Relaxed structures: CaRhSn2

The outermost plane of Sn on both faces of a (001) film of CaRhSn2 was replaced by Ga, In or Pb. The film has 16 atoms in its cell. They relaxed, at the in-plane lattice that an earlier step gave it.

A (001) film of CaRhSn2, about 15 Å thick, relaxed in PBEsol:
16
Lattice="4.3204 0 0 -2.1602 5.3934 0 0 0 27.2073" pbc="T T F"
Sn 0 3.57 6.596
Ca 0 0.647 7.909
Rh 2.16 3.13 8.025
Sn 0 3.845 9.561
Sn 2.16 1.556 10.193
Rh 0 2.274 11.745
Ca 2.16 4.682 11.756
Sn 2.16 1.562 13.24
Sn 0 3.831 13.968
Ca 0 0.711 15.451
Rh 2.16 3.119 15.462
Sn 0 3.838 17.015
Sn 2.16 1.548 17.646
Rh 0 2.263 19.183
Ca 2.16 4.746 19.298
Sn 2.16 1.823 20.611

A (001) film of CaRhSn2, about 15 Å thick, relaxed in r2SCAN:
16
Lattice="4.3204 0 0 -2.1602 5.3934 0 0 0 27.2073" pbc="T T F"
Sn 0 3.557 6.507
Ca 0 0.625 7.791
Rh 2.16 3.102 7.935
Sn 0 3.831 9.49
Sn 2.16 1.562 10.136
Rh 0 2.284 11.714
Ca 2.16 4.692 11.726
Sn 2.16 1.575 13.227
Sn 0 3.818 13.98
Ca 0 0.701 15.482
Rh 2.16 3.109 15.493
Sn 0 3.832 17.071
Sn 2.16 1.563 17.717
Rh 0 2.292 19.272
Ca 2.16 4.768 19.416
Sn 2.16 1.836 20.7

A (001) film of CaRhSn2, about 15 Å thick, with Ga for the outermost Sn, relaxed in PBEsol:
16
Lattice="4.3204 0 0 -2.1602 5.3934 0 0 0 27.0163" pbc="T T F"
Ga 0 3.488 6.72
Ca 0 0.641 7.765
Rh 2.16 3.176 7.857
Sn 0 3.836 9.482
Sn 2.16 1.589 10.048
Rh 0 2.28 11.656
Ca 2.16 4.694 11.676
Sn 2.16 1.568 13.131
Sn 0 3.825 13.885
Ca 0 0.7 15.34
Rh 2.16 3.114 15.36
Sn 0 3.804 16.968
Sn 2.16 1.557 17.534
Rh 0 2.217 19.16
Ca 2.16 4.752 19.252
Ga 2.16 1.906 20.297

A (001) film of CaRhSn2, about 15 Å thick, with Ga for the outermost Sn, relaxed in r2SCAN:
16
Lattice="4.3204 0 0 -2.1602 5.3934 0 0 0 27.0163" pbc="T T F"
Ga 0 3.461 6.644
Ca 0 0.616 7.657
Rh 2.16 3.149 7.77
Sn 0 3.817 9.417
Sn 2.16 1.588 9.996
Rh 0 2.289 11.628
Ca 2.16 4.702 11.65
Sn 2.16 1.581 13.121
Sn 0 3.812 13.896
Ca 0 0.692 15.367
Rh 2.16 3.105 15.388
Sn 0 3.805 17.02
Sn 2.16 1.576 17.599
Rh 0 2.244 19.246
Ca 2.16 4.778 19.359
Ga 2.16 1.933 20.372

A (001) film of CaRhSn2, about 15 Å thick, with In for the outermost Sn, relaxed in PBEsol:
16
Lattice="4.3204 0 0 -2.1602 5.3934 0 0 0 27.0163" pbc="T T F"
In 0 3.701 6.411
Ca 0 0.719 7.813
Rh 2.16 3.176 7.926
Sn 0 3.836 9.442
Sn 2.16 1.581 10.091
Rh 0 2.288 11.645
Ca 2.16 4.691 11.661
Sn 2.16 1.561 13.146
Sn 0 3.832 13.871
Ca 0 0.703 15.356
Rh 2.16 3.106 15.371
Sn 0 3.812 16.925
Sn 2.16 1.557 17.574
Rh 0 2.218 19.091
Ca 2.16 4.674 19.203
In 2.16 1.692 20.605

A (001) film of CaRhSn2, about 15 Å thick, with In for the outermost Sn, relaxed in r2SCAN:
16
Lattice="4.3204 0 0 -2.1602 5.3934 0 0 0 27.0163" pbc="T T F"
In 0 3.678 6.316
Ca 0 0.703 7.719
Rh 2.16 3.158 7.844
Sn 0 3.824 9.374
Sn 2.16 1.59 10.044
Rh 0 2.299 11.615
Ca 2.16 4.7 11.634
Sn 2.16 1.574 13.136
Sn 0 3.82 13.881
Ca 0 0.693 15.382
Rh 2.16 3.094 15.402
Sn 0 3.804 16.972
Sn 2.16 1.569 17.642
Rh 0 2.235 19.172
Ca 2.16 4.69 19.297
In 2.16 1.715 20.701

A (001) film of CaRhSn2, about 15 Å thick, with Pb for the outermost Sn, relaxed in PBEsol:
16
Lattice="4.3204 0 0 -2.1602 5.3934 0 0 0 27.0163" pbc="T T F"
Pb 0 3.58 6.362
Ca 0 0.665 7.883
Rh 2.16 3.124 7.963
Sn 0 3.842 9.439
Sn 2.16 1.547 10.124
Rh 0 2.277 11.638
Ca 2.16 4.674 11.656
Sn 2.16 1.561 13.153
Sn 0 3.832 13.864
Ca 0 0.719 15.36
Rh 2.16 3.117 15.379
Sn 0 3.846 16.893
Sn 2.16 1.551 17.577
Rh 0 2.27 19.053
Ca 2.16 4.729 19.133
Pb 2.16 1.813 20.654

A (001) film of CaRhSn2, about 15 Å thick, with Pb for the outermost Sn, relaxed in r2SCAN:
16
Lattice="4.3204 0 0 -2.1602 5.3934 0 0 0 27.0163" pbc="T T F"
Pb 0 3.568 6.265
Ca 0 0.65 7.777
Rh 2.16 3.101 7.874
Sn 0 3.83 9.368
Sn 2.16 1.558 10.069
Rh 0 2.288 11.605
Ca 2.16 4.686 11.626
Sn 2.16 1.576 13.141
Sn 0 3.817 13.875
Ca 0 0.707 15.39
Rh 2.16 3.106 15.411
Sn 0 3.836 16.947
Sn 2.16 1.563 17.649
Rh 0 2.293 19.143
Ca 2.16 4.744 19.24
Pb 2.16 1.826 20.751
